Computed properties of Pd5In (C2/m)

This crystal was derived from Pd5Zn (C2/m) by replacing Zn by Ag, then replacing Ag by In.

Our DFT code relaxed the cell in r2SCAN, with our DFT code's soft PAW datasets, plane waves to 500 eV, Gaussian smearing of 0.1 eV. A copy was also relaxed with the hybrid HSE06 (our DFT code), PBEsol (our DFT code) and the machine-learned potential PET-OMat-S.

Computing times, on virtual CPUs of a shared AMD EPYC server
Method | k-points | One run
r2SCAN (our DFT code) | 10×10×9 | 2.1 min on 1 CPU
r2SCAN (VASP) | 10×10×9 | not given
PBEsol (our DFT code) | 10×10×9 | 71 s on 1 CPU
rMS-RPBEl (VASP) | 10×10×9 | not given
r2SCAN+SOC (our DFT code) | 10×10×9 | 2.3 min on 4 CPUs
HSE06 (our DFT code) | 8×8×7 | 1.9 min on 6 CPUs
PET-OMat-S | n/a | under 1 s on 1 CPU
One run is the wall time to compute the 6-atom cell from scratch, at fixed geometry with those k-points, plus any analysis of its bands, orbitals and charges, which differs between methods.

HSE06 tends to make a metal's bands too wide and its moments too large, so a GGA is often nearer to measurement. The density of states is a broadened average over interpolated bands, and can be 20% or more from the value at the Fermi level itself.

The crystal is monoclinic (C2/m). Its primitive cell in POSCAR format:
Pd5In
1.0
-4.866 0.0186 0.0203
2.4351 -4.2129 0.0203
0.8058 1.3903 4.5584
In Pd
1 5
Direct
0.5 0.5 0.5
0 0 0
0.6679 0.3321 0
0.3321 0.6679 0
0.8337 0.1663 0.5
0.1663 0.8337 0.5

Property | Method and value
Formation energy (eV/atom) | r2SCAN gives −0.355, HSE06 gives −0.460, PBEsol gives −0.324, PET-OMat-S gives −0.324
Volume per atom (Å³) | r2SCAN gives 15.59, HSE06 gives 15.61, PBEsol gives 15.23, PET-OMat-S gives 16.04
Bulk modulus (GPa) | PET-OMat-S gives 148
Density of states at E_F (states/eV per atom) | r2SCAN gives 0.77, HSE06 gives 0.41, PBEsol gives 0.88
Highest phonon at Γ (cm⁻¹) | PBEsol gives 220, PET-OMat-S gives 197

It has no band gap in r2SCAN, and the states at the Fermi level are mainly Pd d. It has none in HSE06 either.

At 0 K, PBEsol finds no imaginary vibration at the zone centre.